Tetragonal Y2Co2In from first principles

The starting structure is that of Y2Cu2In (P4/mbm), with Cu replaced by Co.

VASP relaxed the atoms and the lattice in PBE, with PBE PAW potentials (Co, Y_sv, In_d), a 520 eV cutoff, Gaussian smearing of 0.1 eV and 4×4×7 k-points along the computed cell's own vectors. The spins are collinear and spin–orbit coupling is left out, so no moment has an orbital part. An atom's moment is the part within a sphere round it, so the atoms' moments needn't add up to the cell's. In a test, such moments on V to Ni lay typically 0.2 to 0.4 μB from measured ordered moments. In a test, a search of spin orders like the one below ended with antiparallel spins for three in four known antiferromagnets, and with parallel ones for seven in eight ferromagnets.

Computing times, on virtual CPUs of a shared Intel Xeon server
Method | k-points | Work | Runs | Total CPU time
PBE (VASP) | 4×4×7 | 1 cell of 10 atoms, relaxed | 7 | 10 h
A total includes any relaxation, mostly from another method's geometry, and further runs for band edges, spin states, other properties or references, whose cells and meshes can differ.

The PBE formation energy is against the pure elements, each relaxed by the same method, and has no fitted corrections. In a test on known compounds, such values lay typically 0.05 eV per atom from measured enthalpies, and over 0.18 in one case of ten. It doesn't show whether the crystal is stable against other compounds.

The crystal is tetragonal (P4/mbm). Its 10-atom cell in fractional coordinates:
a, b, c = 7.112, 7.112, 3.963 Å; α, β, γ = 90°, 90°, 90°
Co 0.1115 0.6115 0
Co 0.8885 0.3885 0
Co 0.6115 0.8885 0
Co 0.3885 0.1115 0
Y 0.6796 0.1796 0.5
Y 0.3204 0.8204 0.5
Y 0.1796 0.3204 0.5
Y 0.8204 0.6796 0.5
In 0.5 0.5 0
In 0 0 0

Spin moments in μB, in the same order of atoms:
PBE: 0.63 0.63 0.63 0.63 −0.10 −0.10 −0.10 −0.10 −0.02 −0.02

Net spin moment of the 10-atom cell: PBE gives 1.85 μB
Formation energy: PBE gives −0.288 eV/atom
Volume: PBE gives 20.04 Å³ per atom

In PBE the state given has parallel spins, and no gap or one of under 0.1 eV. Its spins started with sizes of 2.5 μB on Co. The crystal was first relaxed from a start with parallel spins, and two other patterns of signs were then tried at that geometry. The first state is the one given. The nearest other had antiparallel spins that cancel, and lay within 1 meV per atom of Co of it, above or below. So small a difference leaves the true order open. The relaxation kept the symmetry of the atoms and their starting spins. Any distortions of under 0.02 Å were then averaged out.